Relaxed structures: MnS2

In MnS2, every S atom was replaced by O or Se. Each began in the structure of MnS2, and the atoms and the lattice relaxed within its symmetry.

MnO2 (Pnma), spin-polarized, relaxed in PBEsol (VASP):
{"group": "Pnma", "cell": {"a": 9.204, "b": 2.833, "c": 4.5}, "sites": [["Mn", "4c", 0.1357, 0.75, 0.9757], ["O", "4c", 0.0363, 0.25, 0.7888], ["O", "4c", 0.2191, 0.25, 0.1907]]}

MnSe2 (Pnma), spin-polarized, relaxed in PBEsol (VASP):
{"group": "Pnma", "cell": {"a": 12.142, "b": 3.451, "c": 5.346}, "sites": [["Mn", "4c", 0.1334, 0.75, 0.4735], ["Se", "4c", 0.0474, 0.25, 0.7285], ["Se", "4c", 0.199, 0.25, 0.201]]}

MnSe2 (Pnma), held on the lattice of MnS2, spin-polarized, relaxed in PBEsol (VASP):
{"group": "Pnma", "cell": {"a": 11.443, "b": 3.256, "c": 5.021}, "sites": [["Mn", "4c", 0.1214, 0.75, 0.49], ["Se", "4c", 0.0486, 0.25, 0.783], ["Se", "4c", 0.2011, 0.25, 0.208]]}
